Relaxed structures: Fe5CdO8

Hydrostatic pressure was applied to Fe5CdO8. The atoms and the lattice relaxed at each pressure.

Fe5CdO8 (F-43m), at 3 GPa, spin-polarized, relaxed in PBE (VASP):
{"group": "F-43m", "cell": {"a": 8.574}, "sites": [["Cd", "4b", 0, 0, 0.5], ["Fe", "4d", 0.25, 0.25, 0.75], ["Fe", "16e", 0.1251, 0.1251, 0.1251], ["O", "16e", 0.1202, 0.1202, 0.8798], ["O", "16e", 0.1415, 0.1415, 0.3585]]}

Fe5CdO8 (F-43m), at 6 GPa, spin-polarized, relaxed in PBE (VASP):
{"group": "F-43m", "cell": {"a": 8.525}, "sites": [["Cd", "4b", 0, 0, 0.5], ["Fe", "4d", 0.25, 0.25, 0.75], ["Fe", "16e", 0.1249, 0.1249, 0.1249], ["O", "16e", 0.1202, 0.1202, 0.8798], ["O", "16e", 0.1415, 0.1415, 0.3585]]}
